Relaxed structures: Cs2NaZnF6

Hydrostatic pressure was applied to Cs2NaZnF6. The atoms and the lattice relaxed at each pressure.

Cs2NaZnF6 (Fm-3m), relaxed in AM05 (Quantum ESPRESSO):
{"group": "Fm-3m", "cell": {"a": 8.79}, "sites": [["Cs", "8c", 0.25, 0.25, 0.25], ["F", "24e", 0, 0, 0.2747], ["Na", "4a", 0, 0, 0], ["Zn", "4b", 0, 0, 0.5]]}

Cs2NaZnF6 (Fm-3m), relaxed in OFR2 (VASP):
{"group": "Fm-3m", "cell": {"a": 8.633}, "sites": [["Cs", "8c", 0.25, 0.25, 0.25], ["F", "24e", 0, 0, 0.2716], ["Na", "4a", 0, 0, 0], ["Zn", "4b", 0, 0, 0.5]]}

Cs2NaZnF6 (Fm-3m), relaxed in r2SCAN+D3(BJ) (GPAW):
{"group": "Fm-3m", "cell": {"a": 8.619}, "sites": [["Cs", "8c", 0.25, 0.25, 0.25], ["F", "24e", 0, 0, 0.2727], ["Na", "4a", 0, 0, 0], ["Zn", "4b", 0, 0, 0.5]]}

Cs2NaZnF6 (Fm-3m), relaxed in HSEsol (our DFT code):
{"group": "Fm-3m", "cell": {"a": 8.644}, "sites": [["Cs", "8c", 0.25, 0.25, 0.25], ["F", "24e", 0, 0, 0.2738], ["Na", "4a", 0, 0, 0], ["Zn", "4b", 0, 0, 0.5]]}

Cs2NaZnF6 (Fm-3m), relaxed in vdW-DF-C09 (SIESTA):
{"group": "Fm-3m", "cell": {"a": 8.665}, "sites": [["Cs", "8c", 0.25, 0.25, 0.25], ["F", "24e", 0, 0, 0.2698], ["Na", "4a", 0, 0, 0], ["Zn", "4b", 0, 0, 0.5]]}

Cs2NaZnF6 (Fm-3m), at 4 GPa, relaxed in r2SCAN (our DFT code):
{"group": "Fm-3m", "cell": {"a": 8.481}, "sites": [["Cs", "8c", 0.25, 0.25, 0.25], ["F", "24e", 0, 0, 0.2703], ["Na", "4a", 0, 0, 0], ["Zn", "4b", 0, 0, 0.5]]}

Cs2NaZnF6 (Fm-3m), at 4 GPa, relaxed in PBEsol (our DFT code):
{"group": "Fm-3m", "cell": {"a": 8.452}, "sites": [["Cs", "8c", 0.25, 0.25, 0.25], ["F", "24e", 0, 0, 0.2694], ["Na", "4a", 0, 0, 0], ["Zn", "4b", 0, 0, 0.5]]}

Cs2NaZnF6 (Fm-3m), at 4 GPa, relaxed in AM05 (Quantum ESPRESSO):
{"group": "Fm-3m", "cell": {"a": 8.527}, "sites": [["Cs", "8c", 0.25, 0.25, 0.25], ["F", "24e", 0, 0, 0.2704], ["Na", "4a", 0, 0, 0], ["Zn", "4b", 0, 0, 0.5]]}

Cs2NaZnF6 (Fm-3m), at 4 GPa, relaxed in OFR2 (VASP):
{"group": "Fm-3m", "cell": {"a": 8.426}, "sites": [["Cs", "8c", 0.25, 0.25, 0.25], ["F", "24e", 0, 0, 0.2683], ["Na", "4a", 0, 0, 0], ["Zn", "4b", 0, 0, 0.5]]}

Cs2NaZnF6 (Fm-3m), at 4 GPa, relaxed in r2SCAN+D3(BJ) (GPAW):
{"group": "Fm-3m", "cell": {"a": 8.425}, "sites": [["Cs", "8c", 0.25, 0.25, 0.25], ["F", "24e", 0, 0, 0.2696], ["Na", "4a", 0, 0, 0], ["Zn", "4b", 0, 0, 0.5]]}

Cs2NaZnF6 (Fm-3m), at 4 GPa, relaxed in HSE06 (our DFT code):
{"group": "Fm-3m", "cell": {"a": 8.549}, "sites": [["Cs", "8c", 0.25, 0.25, 0.25], ["F", "24e", 0, 0, 0.2706], ["Na", "4a", 0, 0, 0], ["Zn", "4b", 0, 0, 0.5]]}

Cs2NaZnF6 (Fm-3m), at 4 GPa, relaxed in HSEsol (our DFT code):
{"group": "Fm-3m", "cell": {"a": 8.424}, "sites": [["Cs", "8c", 0.25, 0.25, 0.25], ["F", "24e", 0, 0, 0.2701], ["Na", "4a", 0, 0, 0], ["Zn", "4b", 0, 0, 0.5]]}

Cs2NaZnF6 (Fm-3m), at 8 GPa, relaxed in r2SCAN (our DFT code):
{"group": "Fm-3m", "cell": {"a": 8.328}, "sites": [["Cs", "8c", 0.25, 0.25, 0.25], ["F", "24e", 0, 0, 0.2679], ["Na", "4a", 0, 0, 0], ["Zn", "4b", 0, 0, 0.5]]}

Cs2NaZnF6 (Fm-3m), at 8 GPa, relaxed in PBEsol (our DFT code):
{"group": "Fm-3m", "cell": {"a": 8.292}, "sites": [["Cs", "8c", 0.25, 0.25, 0.25], ["F", "24e", 0, 0, 0.2669], ["Na", "4a", 0, 0, 0], ["Zn", "4b", 0, 0, 0.5]]}

Cs2NaZnF6 (Fm-3m), at 8 GPa, relaxed in AM05 (Quantum ESPRESSO):
{"group": "Fm-3m", "cell": {"a": 8.351}, "sites": [["Cs", "8c", 0.25, 0.25, 0.25], ["F", "24e", 0, 0, 0.2676], ["Na", "4a", 0, 0, 0], ["Zn", "4b", 0, 0, 0.5]]}

Cs2NaZnF6 (Fm-3m), at 8 GPa, relaxed in OFR2 (VASP):
{"group": "Fm-3m", "cell": {"a": 8.28}, "sites": [["Cs", "8c", 0.25, 0.25, 0.25], ["F", "24e", 0, 0, 0.2662], ["Na", "4a", 0, 0, 0], ["Zn", "4b", 0, 0, 0.5]]}

Cs2NaZnF6 (Fm-3m), at 8 GPa, relaxed in r2SCAN+D3(BJ) (GPAW):
{"group": "Fm-3m", "cell": {"a": 8.284}, "sites": [["Cs", "8c", 0.25, 0.25, 0.25], ["F", "24e", 0, 0, 0.2675], ["Na", "4a", 0, 0, 0], ["Zn", "4b", 0, 0, 0.5]]}

Cs2NaZnF6 (Fm-3m), at 8 GPa, relaxed in HSE06 (our DFT code):
{"group": "Fm-3m", "cell": {"a": 8.378}, "sites": [["Cs", "8c", 0.25, 0.25, 0.25], ["F", "24e", 0, 0, 0.268], ["Na", "4a", 0, 0, 0], ["Zn", "4b", 0, 0, 0.5]]}

Cs2NaZnF6 (Fm-3m), at 8 GPa, relaxed in HSEsol (our DFT code):
{"group": "Fm-3m", "cell": {"a": 8.27}, "sites": [["Cs", "8c", 0.25, 0.25, 0.25], ["F", "24e", 0, 0, 0.2677], ["Na", "4a", 0, 0, 0], ["Zn", "4b", 0, 0, 0.5]]}

Cs2NaZnF6 (Fm-3m), at 16 GPa, relaxed in r2SCAN (our DFT code):
{"group": "Fm-3m", "cell": {"a": 8.107}, "sites": [["Cs", "8c", 0.25, 0.25, 0.25], ["F", "24e", 0, 0, 0.2647], ["Na", "4a", 0, 0, 0], ["Zn", "4b", 0, 0, 0.5]]}

Cs2NaZnF6 (Fm-3m), at 16 GPa, relaxed in PBEsol (our DFT code):
{"group": "Fm-3m", "cell": {"a": 8.063}, "sites": [["Cs", "8c", 0.25, 0.25, 0.25], ["F", "24e", 0, 0, 0.2631], ["Na", "4a", 0, 0, 0], ["Zn", "4b", 0, 0, 0.5]]}

Cs2NaZnF6 (Fm-3m), at 16 GPa, relaxed in AM05 (Quantum ESPRESSO):
{"group": "Fm-3m", "cell": {"a": 8.107}, "sites": [["Cs", "8c", 0.25, 0.25, 0.25], ["F", "24e", 0, 0, 0.2638], ["Na", "4a", 0, 0, 0], ["Zn", "4b", 0, 0, 0.5]]}

Cs2NaZnF6 (Fm-3m), at 16 GPa, relaxed in OFR2 (VASP):
{"group": "Fm-3m", "cell": {"a": 8.066}, "sites": [["Cs", "8c", 0.25, 0.25, 0.25], ["F", "24e", 0, 0, 0.2631], ["Na", "4a", 0, 0, 0], ["Zn", "4b", 0, 0, 0.5]]}

Cs2NaZnF6 (Fm-3m), at 16 GPa, relaxed in r2SCAN+D3(BJ) (GPAW):
{"group": "Fm-3m", "cell": {"a": 8.075}, "sites": [["Cs", "8c", 0.25, 0.25, 0.25], ["F", "24e", 0, 0, 0.2645], ["Na", "4a", 0, 0, 0], ["Zn", "4b", 0, 0, 0.5]]}

Cs2NaZnF6 (Fm-3m), at 16 GPa, relaxed in HSE06 (our DFT code):
{"group": "Fm-3m", "cell": {"a": 8.14}, "sites": [["Cs", "8c", 0.25, 0.25, 0.25], ["F", "24e", 0, 0, 0.2648], ["Na", "4a", 0, 0, 0], ["Zn", "4b", 0, 0, 0.5]]}

Cs2NaZnF6 (Fm-3m), at 16 GPa, relaxed in HSEsol (our DFT code):
{"group": "Fm-3m", "cell": {"a": 8.051}, "sites": [["Cs", "8c", 0.25, 0.25, 0.25], ["F", "24e", 0, 0, 0.2645], ["Na", "4a", 0, 0, 0], ["Zn", "4b", 0, 0, 0.5]]}

Cs2NaZnF6 (Fm-3m), at 16 GPa, relaxed in vdW-DF-C09 (SIESTA):
{"group": "Fm-3m", "cell": {"a": 8.073}, "sites": [["Cs", "8c", 0.25, 0.25, 0.25], ["F", "24e", 0, 0, 0.2606], ["Na", "4a", 0, 0, 0], ["Zn", "4b", 0, 0, 0.5]]}
